Ti2VC3 (Immm)

Ti2VC3 was built from TiC (Fm-3m) by replacing 33.3% of the Ti by V in an ordered pattern.

Method
VASP relaxed the cell in PBEsol, with PBE PAW potentials (C, Ti_sv, V_sv), a 520 eV cutoff, Gaussian smearing of 0.1 eV. A copy was also relaxed with the machine-learned potential PET-MAD-S 1.6.

Computing times, on virtual CPUs of a shared server
Method | k-points | One run
PBEsol (VASP) | 13×13×13 | 4.4 min on 1 CPU
MS2 (VASP) | 13×13×13 | 2.7 min on 4 CPUs
PET-MAD-S 1.6 | n/a | under 1 s on 1 CPU
One run is the wall time to compute the 6-atom cell from scratch, at fixed geometry with those k-points, plus any analysis of its bands, orbitals and charges, which differs between methods.

The formation energy's elemental references include diamond-cubic C. The plasma energy is the unscreened one, from the bands' slopes on the Fermi surface, which was sampled on a fine grid of its own, and not on the k-mesh. It is not the plasmon's energy, which is shifted by transitions between bands. Among metals that have been measured, Drude fits to optical data mostly come within 10% of such values for simple and noble metals. They are up to about 40% lower for transition metals and their compounds, and lower still for strongly correlated ones. The mean over directions is a root mean square. The product ρλ of resistivity and mean free path follows from the Fermi surface alone, which was sampled on a fine grid of its own, and not on the k-mesh. It assumes one mean free path λ for all electrons, and gives neither ρ nor λ by itself. The smaller it is, the less resistivity a thin film's or wire's surfaces add. As a guide to real films it is rough: among metals that have been measured, fits to resistivity against thickness match it for some, and are larger for most, at times tenfold. The mean over directions is a harmonic one.

Structure
The crystal is orthorhombic, Immm (No. 71), with a = 2.990 Å, b = 4.231 Å, c = 8.986 Å. Its sites are C 2d (0, 1/2, 0), 4j (1/2, 0, 0.163); V 2a (0, 0, 0); Ti 4i (0, 0, 0.333).

Properties
Formation energy (eV/atom): PBEsol gives −0.794, PET-MAD-S 1.6 gives −0.899
Volume per atom (Å³): PBEsol gives 9.48, PET-MAD-S 1.6 gives 9.82
Drude plasma energy (mean over directions), in eV: PBEsol gives 4.66
Resistivity times mean free path, ρλ (mean over directions), in 10⁻¹⁶ Ω m²: PBEsol gives 11.3

It has no band gap in PBEsol, and the states at the Fermi level are mainly V d and Ti d.

Stability
At 0 K, PET-MAD-S 1.6 finds no imaginary vibration in a supercell of 48 atoms. Its PBEsol energy of mixing from TiC and VC in the Fm-3m structure is −5 meV/atom.